Ti4VAlN2 (P-6m2)

Ti4VAlN2 was built from Ti4CrAlN2 (P-6m2; itself made from Ti2AlN by substitution) by replacing Cr by V.

The geometry is from PBEsol (Quantum ESPRESSO, 50 Ry cutoff) under symmetry constraints. Single-point runs followed with r2SCAN (VASP). Values from the machine-learned potential MACE-MPA-0 follow a separate relaxation.

Computing times, on virtual CPUs of a shared server
Method | k-points | One run
PBEsol (Quantum ESPRESSO) | 15×15×3 | 3.7 min on 8 CPUs
r2SCAN (VASP) | 15×15×3 | not given
MACE-MPA-0 | n/a | under 1 s on 1 CPU
One run is the wall time to compute the 8-atom cell from scratch, at fixed geometry with those k-points, plus any analysis of its bands, orbitals and charges, which differs between methods.

The density of states is a broadened average over interpolated bands, and can be 20% or more from the value at the Fermi level itself. The spins were started parallel, and another order may lie lower.

The crystal is hexagonal (P-6m2). Its primitive cell in POSCAR format:
Ti4VAlN2
1.0
2.9238 0 0
-1.4619 2.5321 0
0 0 13.6946
N Al Ti V
2 1 4 1
Direct
0.6667 0.3333 0.7481
0.6667 0.3333 0.2519
0 0 0.5
0 0 0.8352
0.3333 0.6667 0.3368
0.3333 0.6667 0.6632
0 0 0.1648
0.3333 0.6667 0

Property | PBEsol | MACE-MPA-0 | r2SCAN
Formation energy (eV/atom) | −1.105 | −1.025 | n/a
Spin moment per atom (μB) | 0.10 | n/a | 0.22
Volume per atom (Å³) | 12.67 | 13.01 | n/a
Density of states at E_F (states/eV per atom) | 0.90 | n/a | 0.64

It has no band gap in PBEsol, and the states at the Fermi level are mainly Ti d and V d.

At 0 K, MACE-MPA-0 finds it unstable against strain.